In9Ga3Se9Te2S (P31m)

This crystal was modelled from In3GaSe3S (P3m1; itself made from InSe by substitution) by replacing 66.7% of the S by Te in an ordered pattern.

Method
We optimised the atoms and lattice with plane-wave PBE+D3(BJ) in VASP, keeping the symmetry. We then ran the hybrid HSE06@PBE (GPAW) on the result.

Computing times, on virtual CPUs of a shared server
Method | k-points | One run
PBE+D3(BJ) (VASP) | 4×4×1 | not given
HSE06@PBE (GPAW) | 2×2×1 | 2.8 min on 6 CPUs
One run is the wall time to compute the 24-atom cell from scratch, at fixed geometry with those k-points, plus any analysis of its bands, orbitals and charges, which differs between methods.

Spin-orbit coupling is left out of the properties listed below, though the crystal holds Te. The formation energy's elemental references include the S8 molecule.

Properties
Property | PBE+D3(BJ) | HSE06@PBE
Band gap (eV) | 0.25 | 0.81
Formation energy (eV/atom) | −0.444 | n/a
Volume per atom (Å³) | 28.79 | n/a

The PBE+D3(BJ) gap is so narrow that the bands may be crossed or inverted.

Stability
At 0 K, the machine-learned potential MACE-MPA-0+D3(BJ) finds no imaginary vibration at the zone centre. Its PBE+D3(BJ) energy of mixing from In3GaSe3S and In3GaSe3Te in the P3m1 structure is −4 meV/atom.

Structure
data_In9Ga3Se9Te2S
_symmetry_space_group_name_H-M 'P31m'
_symmetry_Int_Tables_number 157
_cell_length_a 6.925
_cell_length_b 6.925
_cell_length_c 16.638
_cell_angle_alpha 90
_cell_angle_beta 90
_cell_angle_gamma 120
loop_
_atom_site_label
_atom_site_fract_x
_atom_site_fract_y
_atom_site_fract_z
S1 0 0 0.3594
Te1 0.3333 0.6667 0.3391
Ga1 0 0.3305 0.5887
Se1 0 0.6686 0.1577
Se2 0 0.6655 0.8326
Se3 0 0 0.6562
Se4 0.3333 0.6667 0.6527
In1 0 0.3201 0.4312
In2 0 0 0.0778
In3 0.3333 0.6667 0.0793
In4 0 0 0.9103
In5 0.3333 0.6667 0.9116